Relaxed structures: Ge4SSe3

A uniaxial stress strained Ge4SSe3 along [010]. Positive strain is tensile. Indices refer to the conventional cell of the ordered crystal (Pm). The atoms and the rest of the lattice relaxed, so that the only stress is the imposed one.

Ge4SSe3 (Pm), relaxed in LDA (SIESTA) (doubtful: it relaxed to a cell whose proportions differ from the given one's by over 8%):
{"group": "Pm", "cell": {"a": 4.225, "b": 3.838, "c": 10.657, "beta": 90.26}, "sites": [["Ge", "1a", 0.6312, 0, 0.6153], ["Ge", "1a", 0.891, 0, 0.1175], ["Ge", "1b", 0.0933, 0.5, 0.8717], ["Ge", "1b", 0.3979, 0.5, 0.3884], ["S", "1b", 0.0058, 0.5, 0.6451], ["Se", "1a", 0.5049, 0, 0.8547], ["Se", "1a", 0.9914, 0, 0.3601], ["Se", "1b", 0.4845, 0.5, 0.1472]]}

Ge4SSe3 (Pm), -2% uniaxial strain along [010], relaxed in r2SCAN+rVV10 (VASP):
{"group": "Pm", "cell": {"a": 4.604, "b": 3.68, "c": 10.893, "beta": 90.31}, "sites": [["Ge", "1a", 0.6398, 0, 0.6206], ["Ge", "1a", 0.8809, 0, 0.1257], ["Ge", "1b", 0.1098, 0.5, 0.8685], ["Ge", "1b", 0.3857, 0.5, 0.3796], ["S", "1b", 0.9808, 0.5, 0.6525], ["Se", "1a", 0.0114, 0, 0.3559], ["Se", "1a", 0.484, 0, 0.8471], ["Se", "1b", 0.5076, 0.5, 0.1501]]}

Ge4SSe3 (Pm), -2% uniaxial strain along [010], relaxed in rev-vdW-DF2 (VASP):
{"group": "Pm", "cell": {"a": 4.462, "b": 3.765, "c": 10.917, "beta": 90.32}, "sites": [["Ge", "1a", 0.6397, 0, 0.6198], ["Ge", "1a", 0.8819, 0, 0.1232], ["Ge", "1b", 0.1065, 0.5, 0.8695], ["Ge", "1b", 0.3878, 0.5, 0.3811], ["S", "1b", 0.9965, 0.5, 0.65], ["Se", "1a", 0.499, 0, 0.8509], ["Se", "1a", 0.9968, 0, 0.3576], ["Se", "1b", 0.4917, 0.5, 0.1479]]}

Ge4SSe3 (Pm), -2% uniaxial strain along [010], relaxed in LDA (SIESTA) (doubtful: it relaxed to a cell whose proportions differ from the given one's by over 8%):
{"group": "Pm", "cell": {"a": 4.307, "b": 3.761, "c": 10.637, "beta": 90.28}, "sites": [["Ge", "1a", 0.6367, 0, 0.6135], ["Ge", "1a", 0.8849, 0, 0.1155], ["Ge", "1b", 0.0989, 0.5, 0.8737], ["Ge", "1b", 0.3927, 0.5, 0.3903], ["S", "1b", 0.0059, 0.5, 0.6463], ["Se", "1a", 0.5046, 0, 0.8534], ["Se", "1a", 0.9918, 0, 0.3591], ["Se", "1b", 0.4845, 0.5, 0.1483]]}

Ge4SSe3 (Pm), -1% uniaxial strain along [010], relaxed in r2SCAN+rVV10 (VASP):
{"group": "Pm", "cell": {"a": 4.562, "b": 3.717, "c": 10.878, "beta": 90.27}, "sites": [["Ge", "1a", 0.6381, 0, 0.6205], ["Ge", "1a", 0.8832, 0, 0.1256], ["Ge", "1b", 0.1071, 0.5, 0.8683], ["Ge", "1b", 0.3877, 0.5, 0.3798], ["S", "1b", 0.9806, 0.5, 0.6522], ["Se", "1a", 0.0117, 0, 0.3561], ["Se", "1a", 0.4835, 0, 0.8474], ["Se", "1b", 0.5082, 0.5, 0.15]]}

Ge4SSe3 (Pm), -1% uniaxial strain along [010], relaxed in LDA (SIESTA) (doubtful: it relaxed to a cell whose proportions differ from the given one's by over 8%):
{"group": "Pm", "cell": {"a": 4.265, "b": 3.8, "c": 10.649, "beta": 90.3}, "sites": [["Ge", "1a", 0.6336, 0, 0.6143], ["Ge", "1a", 0.888, 0, 0.1164], ["Ge", "1b", 0.0961, 0.5, 0.8727], ["Ge", "1b", 0.3956, 0.5, 0.3894], ["S", "1b", 0.0055, 0.5, 0.6458], ["Se", "1a", 0.5046, 0, 0.854], ["Se", "1a", 0.9919, 0, 0.3595], ["Se", "1b", 0.4846, 0.5, 0.1479]]}

Ge4SSe3 (Pm), +1% uniaxial strain along [010], relaxed in r2SCAN+rVV10 (VASP):
{"group": "Pm", "cell": {"a": 4.477, "b": 3.792, "c": 10.869, "beta": 90.3}, "sites": [["Ge", "1a", 0.6337, 0, 0.6212], ["Ge", "1a", 0.887, 0, 0.1262], ["Ge", "1b", 0.1022, 0.5, 0.8673], ["Ge", "1b", 0.3924, 0.5, 0.3795], ["S", "1b", 0.9802, 0.5, 0.6512], ["Se", "1a", 0.0128, 0, 0.3566], ["Se", "1a", 0.4833, 0, 0.8483], ["Se", "1b", 0.5084, 0.5, 0.1497]]}

Ge4SSe3 (Pm), +1% uniaxial strain along [010], relaxed in LDA (SIESTA) (doubtful: it relaxed to a cell whose proportions differ from the given one's by over 8%):
{"group": "Pm", "cell": {"a": 4.184, "b": 3.876, "c": 10.676, "beta": 90.28}, "sites": [["Ge", "1a", 0.6286, 0, 0.6165], ["Ge", "1a", 0.8937, 0, 0.1189], ["Ge", "1b", 0.0907, 0.5, 0.8704], ["Ge", "1b", 0.4005, 0.5, 0.3871], ["S", "1b", 0.006, 0.5, 0.6446], ["Se", "1a", 0.5055, 0, 0.8553], ["Se", "1a", 0.991, 0, 0.3608], ["Se", "1b", 0.4839, 0.5, 0.1466]]}

Ge4SSe3 (Pm), +2% uniaxial strain along [010], relaxed in r2SCAN+rVV10 (VASP):
{"group": "Pm", "cell": {"a": 4.435, "b": 3.83, "c": 10.875, "beta": 90.3}, "sites": [["Ge", "1a", 0.6319, 0, 0.6219], ["Ge", "1a", 0.889, 0, 0.1267], ["Ge", "1b", 0.1002, 0.5, 0.8668], ["Ge", "1b", 0.3944, 0.5, 0.3789], ["S", "1b", 0.9804, 0.5, 0.6509], ["Se", "1a", 0.0124, 0, 0.3568], ["Se", "1a", 0.4838, 0, 0.8488], ["Se", "1b", 0.508, 0.5, 0.1493]]}

Ge4SSe3 (Pm), +2% uniaxial strain along [010], relaxed in rev-vdW-DF2 (VASP):
{"group": "Pm", "cell": {"a": 4.283, "b": 3.918, "c": 10.961, "beta": 90.32}, "sites": [["Ge", "1a", 0.6297, 0, 0.6227], ["Ge", "1a", 0.8927, 0, 0.1271], ["Ge", "1b", 0.0953, 0.5, 0.8655], ["Ge", "1b", 0.3982, 0.5, 0.3781], ["S", "1b", 0.9975, 0.5, 0.6475], ["Se", "1a", 0.5009, 0, 0.8531], ["Se", "1a", 0.9955, 0, 0.3599], ["Se", "1b", 0.4901, 0.5, 0.1462]]}

Ge4SSe3 (Pm), +2% uniaxial strain along [010], relaxed in LDA (SIESTA) (doubtful: it relaxed to a cell whose proportions differ from the given one's by over 8%):
{"group": "Pm", "cell": {"a": 4.146, "b": 3.915, "c": 10.695, "beta": 90.3}, "sites": [["Ge", "1a", 0.6261, 0, 0.6177], ["Ge", "1a", 0.8963, 0, 0.1203], ["Ge", "1b", 0.0884, 0.5, 0.8691], ["Ge", "1b", 0.403, 0.5, 0.3857], ["S", "1b", 0.0065, 0.5, 0.6438], ["Se", "1a", 0.5063, 0, 0.8561], ["Se", "1a", 0.9903, 0, 0.3615], ["Se", "1b", 0.4831, 0.5, 0.1458]]}

Ge4SSe3 (Pm), +2% uniaxial strain along [010], other dimensions held, relaxed in r2SCAN+rVV10 (VASP):
{"group": "Pm", "cell": {"a": 4.521, "b": 3.83, "c": 10.869, "beta": 90.32}, "sites": [["Ge", "1a", 0.6365, 0, 0.6214], ["Ge", "1a", 0.8841, 0, 0.1267], ["Ge", "1b", 0.1052, 0.5, 0.8666], ["Ge", "1b", 0.3892, 0.5, 0.3794], ["S", "1b", 0.9785, 0.5, 0.6513], ["Se", "1a", 0.0144, 0, 0.3565], ["Se", "1a", 0.4818, 0, 0.8478], ["Se", "1b", 0.5101, 0.5, 0.1502]]}

Ge4SSe3 (Pm), +2% uniaxial strain along [010], other dimensions held, relaxed in rev-vdW-DF2 (VASP):
{"group": "Pm", "cell": {"a": 4.373, "b": 3.918, "c": 10.93, "beta": 90.32}, "sites": [["Ge", "1a", 0.6348, 0, 0.6218], ["Ge", "1a", 0.8873, 0, 0.1261], ["Ge", "1b", 0.1004, 0.5, 0.8663], ["Ge", "1b", 0.3931, 0.5, 0.3793], ["S", "1b", 0.9938, 0.5, 0.6482], ["Se", "1a", 0.4968, 0, 0.852], ["Se", "1a", 0.9996, 0, 0.359], ["Se", "1b", 0.4942, 0.5, 0.1472]]}

Ge4SSe3 (Pm), +2% uniaxial strain along [010], other dimensions held, relaxed in LDA (SIESTA) (doubtful: it relaxed to a cell whose proportions differ from the given one's by over 8%):
{"group": "Pm", "cell": {"a": 4.224, "b": 3.915, "c": 10.656, "beta": 90.26}, "sites": [["Ge", "1a", 0.6312, 0, 0.6164], ["Ge", "1a", 0.8911, 0, 0.119], ["Ge", "1b", 0.0935, 0.5, 0.8703], ["Ge", "1b", 0.3979, 0.5, 0.3871], ["S", "1b", 0.0026, 0.5, 0.6446], ["Se", "1a", 0.5022, 0, 0.855], ["Se", "1a", 0.9942, 0, 0.3608], ["Se", "1b", 0.4873, 0.5, 0.1467]]}
